Relaxed structures: Ni2Cu4Al9

In Ni2Cu4Al9, one Cu atom in 12 (next to 8 Al and 3 Ni) was replaced by Co, Zn or Cd. All runs used one cell of 45 atoms, in which the atoms and the lattice relaxed.

Ni2Cu4Al9 (P-3m1), relaxed in vdW-DF2 (VASP):
{"group": "P-3m1", "cell": {"a": 4.194, "c": 15.105}, "sites": [["Al", "1a", 0, 0, 0], ["Al", "2c", 0, 0, 0.3508], ["Al", "2d", "1/3", "2/3", 0.2208], ["Al", "2d", "1/3", "2/3", 0.5463], ["Al", "2d", "1/3", "2/3", 0.88], ["Cu", "2d", "1/3", "2/3", 0.0557], ["Cu", "2d", "1/3", "2/3", 0.7168], ["Ni", "2d", "1/3", "2/3", 0.3845]]}

Co substituting for Cu (next to 8 Al and 3 Ni) in Ni2Cu4Al9 (P-3m1), 1 in 12, relaxed in r2SCAN (our DFT code):
{"group": "P31m", "cell": {"a": 7.063, "c": 14.688}, "sites": [["Al", "1a", 0, 0, 0.1238], ["Al", "1a", 0, 0, 0.4502], ["Al", "1a", 0, 0, 0.7805], ["Al", "2b", "1/3", "2/3", 0.1212], ["Al", "2b", "1/3", "2/3", 0.4531], ["Al", "2b", "1/3", "2/3", 0.7809], ["Al", "3c", 0, 0.3198, 0.2214], ["Al", "3c", 0, 0.3329, 0.8805], ["Al", "3c", 0, 0.3335, 0.5461], ["Al", "3c", 0, 0.6668, 0.6511], ["Al", "3c", 0, 0.6669, 0.0017], ["Al", "3c", 0, 0.6745, 0.3418], ["Co", "1a", 0, 0, 0.286], ["Cu", "1a", 0, 0, 0.9499], ["Cu", "2b", "1/3", "2/3", 0.2861], ["Cu", "2b", "1/3", "2/3", 0.9483], ["Cu", "3c", 0, 0.3331, 0.7146], ["Cu", "3c", 0, 0.3338, 0.0521], ["Ni", "1a", 0, 0, 0.6167], ["Ni", "2b", "1/3", "2/3", 0.6187], ["Ni", "3c", 0, 0.3398, 0.3829]]}

Co substituting for Cu (next to 8 Al and 3 Ni) in Ni2Cu4Al9 (P-3m1), 1 in 12, relaxed in PBEsol (our DFT code):
{"group": "P31m", "cell": {"a": 7.055, "c": 14.671}, "sites": [["Al", "1a", 0, 0, 0.2192], ["Al", "1a", 0, 0, 0.5497], ["Al", "1a", 0, 0, 0.8761], ["Al", "2b", "1/3", "2/3", 0.2188], ["Al", "2b", "1/3", "2/3", 0.5467], ["Al", "2b", "1/3", "2/3", 0.8784], ["Al", "3c", 0, 0.3255, 0.6584], ["Al", "3c", 0, 0.333, 0.9982], ["Al", "3c", 0, 0.3332, 0.3487], ["Al", "3c", 0, 0.6667, 0.4541], ["Al", "3c", 0, 0.6672, 0.1198], ["Al", "3c", 0, 0.6796, 0.779], ["Co", "1a", 0, 0, 0.714], ["Cu", "1a", 0, 0, 0.0495], ["Cu", "2b", "1/3", "2/3", 0.051], ["Cu", "2b", "1/3", "2/3", 0.7135], ["Cu", "3c", 0, 0.6661, 0.9485], ["Cu", "3c", 0, 0.6669, 0.2858], ["Ni", "1a", 0, 0, 0.3832], ["Ni", "2b", "1/3", "2/3", 0.3811], ["Ni", "3c", 0, 0.66, 0.6174]]}

Co substituting for Cu (next to 8 Al and 3 Ni) in Ni2Cu4Al9 (P-3m1), 1 in 12, relaxed in vdW-DF2 (VASP):
{"group": "P31m", "cell": {"a": 7.249, "c": 15.077}, "sites": [["Al", "1a", 0, 0, 0.1244], ["Al", "1a", 0, 0, 0.4502], ["Al", "1a", 0, 0, 0.7796], ["Al", "2b", "1/3", "2/3", 0.1211], ["Al", "2b", "1/3", "2/3", 0.4529], ["Al", "2b", "1/3", "2/3", 0.7801], ["Al", "3c", 0, 0.3245, 0.3429], ["Al", "3c", 0, 0.333, 0.6487], ["Al", "3c", 0, 0.333, 0.002], ["Al", "3c", 0, 0.6663, 0.546], ["Al", "3c", 0, 0.6675, 0.8806], ["Al", "3c", 0, 0.682, 0.2226], ["Co", "1a", 0, 0, 0.2857], ["Cu", "1a", 0, 0, 0.9465], ["Cu", "2b", "1/3", "2/3", 0.2841], ["Cu", "2b", "1/3", "2/3", 0.9447], ["Cu", "3c", 0, 0.6661, 0.0561], ["Cu", "3c", 0, 0.667, 0.7167], ["Ni", "1a", 0, 0, 0.6138], ["Ni", "2b", "1/3", "2/3", 0.6166], ["Ni", "3c", 0, 0.6583, 0.3848]]}

Co substituting for Cu (next to 8 Al and 3 Ni) in Ni2Cu4Al9 (P-3m1), 1 in 12, relaxed in HSE06 (our DFT code):
{"group": "P31m", "cell": {"a": 7.089, "c": 14.711}, "sites": [["Al", "1a", 0, 0, 0.2199], ["Al", "1a", 0, 0, 0.5499], ["Al", "1a", 0, 0, 0.8746], ["Al", "2b", "1/3", "2/3", 0.2194], ["Al", "2b", "1/3", "2/3", 0.5464], ["Al", "2b", "1/3", "2/3", 0.8777], ["Al", "3c", 0, 0.324, 0.6571], ["Al", "3c", 0, 0.3331, 0.9977], ["Al", "3c", 0, 0.3332, 0.3513], ["Al", "3c", 0, 0.6667, 0.4547], ["Al", "3c", 0, 0.6674, 0.1203], ["Al", "3c", 0, 0.682, 0.7778], ["Co", "1a", 0, 0, 0.7131], ["Cu", "1a", 0, 0, 0.0491], ["Cu", "2b", "1/3", "2/3", 0.0509], ["Cu", "2b", "1/3", "2/3", 0.7127], ["Cu", "3c", 0, 0.6663, 0.9484], ["Cu", "3c", 0, 0.667, 0.2866], ["Ni", "1a", 0, 0, 0.3835], ["Ni", "2b", "1/3", "2/3", 0.381], ["Ni", "3c", 0, 0.6595, 0.6174]]}

Zn substituting for Cu (next to 8 Al and 3 Ni) in Ni2Cu4Al9 (P-3m1), 1 in 12, relaxed in r2SCAN (our DFT code):
{"group": "P31m", "cell": {"a": 7.097, "c": 14.702}, "sites": [["Al", "1a", 0, 0, 0.1174], ["Al", "1a", 0, 0, 0.4571], ["Al", "1a", 0, 0, 0.7806], ["Al", "2b", "1/3", "2/3", 0.1188], ["Al", "2b", "1/3", "2/3", 0.4545], ["Al", "2b", "1/3", "2/3", 0.7802], ["Al", "3c", 0, 0.3334, 0.6516], ["Al", "3c", 0, 0.3335, 0.9988], ["Al", "3c", 0, 0.3398, 0.3529], ["Al", "3c", 0, 0.6571, 0.2183], ["Al", "3c", 0, 0.666, 0.5464], ["Al", "3c", 0, 0.6664, 0.8796], ["Cu", "1a", 0, 0, 0.9471], ["Cu", "2b", "1/3", "2/3", 0.2852], ["Cu", "2b", "1/3", "2/3", 0.9477], ["Cu", "3c", 0, 0.6665, 0.7145], ["Cu", "3c", 0, 0.6668, 0.0514], ["Ni", "1a", 0, 0, 0.6188], ["Ni", "2b", "1/3", "2/3", 0.6176], ["Ni", "3c", 0, 0.6721, 0.3816], ["Zn", "1a", 0, 0, 0.2857]]}

Zn substituting for Cu (next to 8 Al and 3 Ni) in Ni2Cu4Al9 (P-3m1), 1 in 12, relaxed in PBEsol (our DFT code):
{"group": "P31m", "cell": {"a": 7.089, "c": 14.685}, "sites": [["Al", "1a", 0, 0, 0.2191], ["Al", "1a", 0, 0, 0.5426], ["Al", "1a", 0, 0, 0.8821], ["Al", "2b", "1/3", "2/3", 0.2194], ["Al", "2b", "1/3", "2/3", 0.5452], ["Al", "2b", "1/3", "2/3", 0.8808], ["Al", "3c", 0, 0.3333, 0.3483], ["Al", "3c", 0, 0.3335, 0.0012], ["Al", "3c", 0, 0.3398, 0.6471], ["Al", "3c", 0, 0.6573, 0.7821], ["Al", "3c", 0, 0.6659, 0.4539], ["Al", "3c", 0, 0.6664, 0.1208], ["Cu", "1a", 0, 0, 0.0522], ["Cu", "2b", "1/3", "2/3", 0.0517], ["Cu", "2b", "1/3", "2/3", 0.7143], ["Cu", "3c", 0, 0.6665, 0.286], ["Cu", "3c", 0, 0.6669, 0.9493], ["Ni", "1a", 0, 0, 0.3808], ["Ni", "2b", "1/3", "2/3", 0.3822], ["Ni", "3c", 0, 0.6722, 0.6187], ["Zn", "1a", 0, 0, 0.7139]]}

Zn substituting for Cu (next to 8 Al and 3 Ni) in Ni2Cu4Al9 (P-3m1), 1 in 12, relaxed in vdW-DF2 (VASP):
{"group": "P31m", "cell": {"a": 7.28, "c": 15.154}, "sites": [["Al", "1a", 0, 0, 0.1162], ["Al", "1a", 0, 0, 0.4568], ["Al", "1a", 0, 0, 0.779], ["Al", "2b", "1/3", "2/3", 0.1187], ["Al", "2b", "1/3", "2/3", 0.4544], ["Al", "2b", "1/3", "2/3", 0.7788], ["Al", "3c", 0, 0.3333, 0.9988], ["Al", "3c", 0, 0.3334, 0.6497], ["Al", "3c", 0, 0.3401, 0.3551], ["Al", "3c", 0, 0.6551, 0.2196], ["Al", "3c", 0, 0.6661, 0.5468], ["Al", "3c", 0, 0.6662, 0.8798], ["Cu", "1a", 0, 0, 0.9423], ["Cu", "2b", "1/3", "2/3", 0.2828], ["Cu", "2b", "1/3", "2/3", 0.9435], ["Cu", "3c", 0, 0.6663, 0.7171], ["Cu", "3c", 0, 0.6667, 0.0555], ["Ni", "1a", 0, 0, 0.6165], ["Ni", "2b", "1/3", "2/3", 0.615], ["Ni", "3c", 0, 0.6727, 0.3844], ["Zn", "1a", 0, 0, 0.2822]]}

Zn substituting for Cu (next to 8 Al and 3 Ni) in Ni2Cu4Al9 (P-3m1), 1 in 12, relaxed in HSE06 (our DFT code):
{"group": "P31m", "cell": {"a": 7.129, "c": 14.733}, "sites": [["Al", "1a", 0, 0, 0.2196], ["Al", "1a", 0, 0, 0.5417], ["Al", "1a", 0, 0, 0.8816], ["Al", "2b", "1/3", "2/3", 0.22], ["Al", "2b", "1/3", "2/3", 0.5445], ["Al", "2b", "1/3", "2/3", 0.8801], ["Al", "3c", 0, 0.3333, 0.3507], ["Al", "3c", 0, 0.3335, 0.0014], ["Al", "3c", 0, 0.3402, 0.6445], ["Al", "3c", 0, 0.6569, 0.7816], ["Al", "3c", 0, 0.6658, 0.4544], ["Al", "3c", 0, 0.6664, 0.1215], ["Cu", "1a", 0, 0, 0.0522], ["Cu", "2b", "1/3", "2/3", 0.0516], ["Cu", "2b", "1/3", "2/3", 0.7135], ["Cu", "3c", 0, 0.6665, 0.2867], ["Cu", "3c", 0, 0.6668, 0.9494], ["Ni", "1a", 0, 0, 0.3808], ["Ni", "2b", "1/3", "2/3", 0.3822], ["Ni", "3c", 0, 0.6726, 0.6187], ["Zn", "1a", 0, 0, 0.713]]}

Cd substituting for Cu (next to 8 Al and 3 Ni) in Ni2Cu4Al9 (P-3m1), 1 in 12, relaxed in r2SCAN (our DFT code):
{"group": "P31m", "cell": {"a": 7.123, "c": 14.775}, "sites": [["Al", "1a", 0, 0, 0.2204], ["Al", "1a", 0, 0, 0.5402], ["Al", "1a", 0, 0, 0.8904], ["Al", "2b", "1/3", "2/3", 0.22], ["Al", "2b", "1/3", "2/3", 0.5439], ["Al", "2b", "1/3", "2/3", 0.8822], ["Al", "3c", 0, 0.3343, 0.1212], ["Al", "3c", 0, 0.3346, 0.4527], ["Al", "3c", 0, 0.3577, 0.7826], ["Al", "3c", 0, 0.6568, 0.6417], ["Al", "3c", 0, 0.6667, 0.3481], ["Al", "3c", 0, 0.668, 0.0027], ["Cd", "1a", 0, 0, 0.7195], ["Cu", "1a", 0, 0, 0.0567], ["Cu", "2b", "1/3", "2/3", 0.0529], ["Cu", "2b", "1/3", "2/3", 0.7138], ["Cu", "3c", 0, 0.3341, 0.2855], ["Cu", "3c", 0, 0.3359, 0.9497], ["Ni", "1a", 0, 0, 0.3805], ["Ni", "2b", "1/3", "2/3", 0.3818], ["Ni", "3c", 0, 0.3292, 0.6169]]}

Cd substituting for Cu (next to 8 Al and 3 Ni) in Ni2Cu4Al9 (P-3m1), 1 in 12, relaxed in PBEsol (our DFT code):
{"group": "P31m", "cell": {"a": 7.114, "c": 14.755}, "sites": [["Al", "1a", 0, 0, 0.1101], ["Al", "1a", 0, 0, 0.46], ["Al", "1a", 0, 0, 0.78], ["Al", "2b", "1/3", "2/3", 0.1182], ["Al", "2b", "1/3", "2/3", 0.4563], ["Al", "2b", "1/3", "2/3", 0.7803], ["Al", "3c", 0, 0.3343, 0.8784], ["Al", "3c", 0, 0.3346, 0.547], ["Al", "3c", 0, 0.3574, 0.2171], ["Al", "3c", 0, 0.6571, 0.3583], ["Al", "3c", 0, 0.6667, 0.6519], ["Al", "3c", 0, 0.668, 0.9973], ["Cd", "1a", 0, 0, 0.2808], ["Cu", "1a", 0, 0, 0.9439], ["Cu", "2b", "1/3", "2/3", 0.2867], ["Cu", "2b", "1/3", "2/3", 0.9477], ["Cu", "3c", 0, 0.3341, 0.714], ["Cu", "3c", 0, 0.3358, 0.0497], ["Ni", "1a", 0, 0, 0.6198], ["Ni", "2b", "1/3", "2/3", 0.6185], ["Ni", "3c", 0, 0.3291, 0.3828]]}

Cd substituting for Cu (next to 8 Al and 3 Ni) in Ni2Cu4Al9 (P-3m1), 1 in 12, relaxed in vdW-DF2 (VASP):
{"group": "P31m", "cell": {"a": 7.311, "c": 15.253}, "sites": [["Al", "1a", 0, 0, 0.2237], ["Al", "1a", 0, 0, 0.5414], ["Al", "1a", 0, 0, 0.8955], ["Al", "2b", "1/3", "2/3", 0.2213], ["Al", "2b", "1/3", "2/3", 0.5437], ["Al", "2b", "1/3", "2/3", 0.8817], ["Al", "3c", 0, 0.3293, 0.0029], ["Al", "3c", 0, 0.3332, 0.3499], ["Al", "3c", 0, 0.343, 0.6391], ["Al", "3c", 0, 0.6351, 0.7806], ["Al", "3c", 0, 0.6655, 0.121], ["Al", "3c", 0, 0.666, 0.452], ["Cd", "1a", 0, 0, 0.725], ["Cu", "1a", 0, 0, 0.0645], ["Cu", "2b", "1/3", "2/3", 0.0566], ["Cu", "2b", "1/3", "2/3", 0.7153], ["Cu", "3c", 0, 0.6613, 0.9449], ["Cu", "3c", 0, 0.6647, 0.2829], ["Ni", "1a", 0, 0, 0.3836], ["Ni", "2b", "1/3", "2/3", 0.3841], ["Ni", "3c", 0, 0.6719, 0.6135]]}

Cd substituting for Cu (next to 8 Al and 3 Ni) in Ni2Cu4Al9 (P-3m1), 1 in 12, relaxed in HSE06 (our DFT code):
{"group": "P31m", "cell": {"a": 7.154, "c": 14.802}, "sites": [["Al", "1a", 0, 0, 0.2205], ["Al", "1a", 0, 0, 0.5391], ["Al", "1a", 0, 0, 0.8892], ["Al", "2b", "1/3", "2/3", 0.2203], ["Al", "2b", "1/3", "2/3", 0.543], ["Al", "2b", "1/3", "2/3", 0.8811], ["Al", "3c", 0, 0.3345, 0.1223], ["Al", "3c", 0, 0.3347, 0.4536], ["Al", "3c", 0, 0.3571, 0.7825], ["Al", "3c", 0, 0.6569, 0.6393], ["Al", "3c", 0, 0.6667, 0.3504], ["Al", "3c", 0, 0.6679, 0.0028], ["Cd", "1a", 0, 0, 0.7181], ["Cu", "1a", 0, 0, 0.0557], ["Cu", "2b", "1/3", "2/3", 0.0522], ["Cu", "2b", "1/3", "2/3", 0.7125], ["Cu", "3c", 0, 0.3341, 0.2868], ["Cu", "3c", 0, 0.3357, 0.9505], ["Ni", "1a", 0, 0, 0.3801], ["Ni", "2b", "1/3", "2/3", 0.3816], ["Ni", "3c", 0, 0.3292, 0.6171]]}
